MoPO4 (Cmcm)

The starting structure is a calculated one from the Alexandria database (agm005792523).

VASP relaxed the cell in HSE06, with PBE PAW potentials (O, P, Mo_sv), a 520 eV cutoff, Gaussian smearing of 0.02 eV, 25% exact exchange screened at 0.2 1/Å, and energies, forces and stresses corrected to twice the k-points along each axis by r2SCAN's change. That geometry also served for PBEsol+SOC (VASP). A copy was also relaxed with r2SCAN (VASP).

Computing times, on virtual CPUs of a shared Intel Xeon server
Method | k-points | One run
HSE06 (VASP) | 3×3×2 | not given
r2SCAN (VASP) | 6×6×4 | not given
PBEsol+SOC (VASP) | 6×6×4 | not given
TM (VASP) | 6×6×4 | not given
MS2 (VASP) | 6×6×4 | not given
SCAN0 (VASP) | 3×3×2 | not given
PBEsol+DMFT (w2dynamics) | 8×8×6 | 11 min on 8 CPUs
One run is the wall time to compute the 12-atom cell from scratch, at fixed geometry with those k-points, plus any analysis of its bands, orbitals and charges, which differs between methods. Semilocal runs correct the energies, forces and stresses of HSE06 (VASP) for a coarse k-mesh, and a single run's time leaves them out. DMFT's k-points and times are for primitive cells, which can have fewer atoms, and one run covers its bands and all the iterations of its loop.

The formation energy's elemental references include orthorhombic P. The HSE06 k-mesh is coarse, which can put its gap about 0.1 eV off. Bulk MoPO4 was computed with parallel spins. At its relaxed geometry under PBEsol, one antiparallel start ends about 95 meV per magnetic atom lower, so the moment, gap and stability given are not the ground state's.

The crystal is orthorhombic (Cmcm). Its primitive cell in fractional coordinates:
a, b, c = 4.811, 4.811, 6.681 Å; α, β, γ = 90°, 90°, 114.2°
O 0.749 0.251 0.5602
O 0.251 0.749 0.4398
O 0.251 0.749 0.0602
O 0.749 0.251 0.9398
O 0.779 0.7076 0.75
O 0.221 0.2924 0.25
O 0.7076 0.779 0.25
O 0.2924 0.221 0.75
P 0.6499 0.3501 0.75
P 0.3501 0.6499 0.25
Mo 0 0 0.5
Mo 0 0 0

Method | Band gap (eV) | Formation energy (eV/atom) | Spin moment per atom (μB) | Volume per atom (Å³)
HSE06 | 2.37 | −2.133 | 0.50 | 11.76
r2SCAN | 1.10 | −2.174 | 0.50 | 11.76
PBEsol+SOC | 0.08 | n/a | 0.50 | n/a

SCAN0 typically makes a semiconductor's gap 0.7 eV too wide. The hybrid SCAN0 in the program VASP disagrees on the band gap, giving 3.77 eV. Dynamical mean-field theory (PBEsol+DMFT in w2dynamics; U = 3.7 eV and J = 0.53 eV on Mo d; a static U of 8 eV on O p and 2 eV on P p) describes the paramagnet at 600 K. Such results depend on U and J, and a gap is typically 0.6 eV off. The paramagnet is an insulator, whose states are 85% Mo d just below the gap and 93% just above. It has a gap of about 2.0 eV and unscreened d moments of up to 2.8 μB.

At 0 K, PBEsol in the program VASP finds no imaginary vibration at the zone centre.